Trigonal CdTi2Si from first principles

This crystal was derived from MgTi2C (R-3m) by replacing Mg by Cd, then replacing C by Si.

r2SCAN: meta-GGA DFT (VASP), gave the structure
PBEsol: plane-wave DFT (GPAW), relaxed for itself
RPA@r2SCAN: random-phase approximation (VASP), at the r2SCAN geometry
PET-OMAD-S: machine-learned potential, relaxed for itself

Computing times, on virtual CPUs of a shared AMD EPYC server
Method | k-points | One run
r2SCAN (VASP) | 13×13×13 | not given
PBEsol (GPAW) | 13×13×13 | 6.8 min on 4 CPUs
RPA@r2SCAN (VASP) | n/a | not given
PET-OMAD-S | n/a | under 1 s on 1 CPU
PBEsol+DMFT (w2dynamics) | 12×12×12 | not given
One run is the wall time to compute the 4-atom cell from scratch, at fixed geometry with those k-points, plus any analysis of its bands, orbitals and charges, which differs between methods. The RPA's time for a cell covers about twenty starts of its program, on the primitive cell and several k-meshes, which count as one run. DMFT's k-points and times are for primitive cells, which can have fewer atoms, and one run covers its bands and all the iterations of its loop.

The RPA's numerical error is about 5 meV per atom in a crystal with a clear gap and 15 in one without, or at times three times that, so it doesn't resolve smaller differences. Optical values are for the mean permittivity over polarisations, from direct transitions, broadened by 0.1 eV or more, and lack excitons, local fields and phonons. They have a k-mesh of their own (24×24×24), which can leave them a few per cent off. Free electrons have Gaussian fillings of 0.2 eV here, and an assumed damping of 0.1 eV. In tests on known metals, the reflectance of orange or red light was typically 5 points off, but up to 30 in coloured ones such as copper and gold. In tests on known crystals, the index and extinction at 193 nm were typically 0.1 off, and at times 0.6.

Property | Method and value
Formation energy (eV/atom) | r2SCAN gives −0.113, PBEsol gives −0.124, RPA@r2SCAN gives −0.052, PET-OMAD-S gives −0.118
Volume per atom (Å³) | r2SCAN gives 18.64, PBEsol gives 18.02, PET-OMAD-S gives 18.04
Reflectance at 589 nm (%) | r2SCAN gives 51.3, PBEsol gives 49.5
Refractive index at 589 nm | r2SCAN gives 2.81, PBEsol gives 2.89
Extinction coefficient at 193 nm | r2SCAN gives 2.19, PBEsol gives 2.24
Bulk modulus (GPa) | PET-OMAD-S gives 81

It has no band gap in r2SCAN, and the states at the Fermi level are mainly Ti d. Dynamical mean-field theory (PBEsol+DMFT in w2dynamics; U = 3.7 eV and J = 0.57 eV on Ti d) describes the paramagnet at 600 K. Such results depend on U and J. The paramagnet is a Fermi liquid. It has a mass enhancement of 1.2 and no large unscreened d moment.

At 0 K, PET-OMAD-S finds it unstable, with imaginary vibration in a supercell of 64 atoms (down to 27i cm⁻¹).

The crystal is trigonal (R-3m). Its primitive cell in extended XYZ format, in Å:
4
Lattice="3.4405 0 0 1.7203 0 -2.9796 -1.7203 7.2734 0.9932" pbc="T T T"
Si 1.72 3.637 -0.993
Cd 0 0 0
Ti 0 5.097 0
Ti 3.441 2.176 -1.986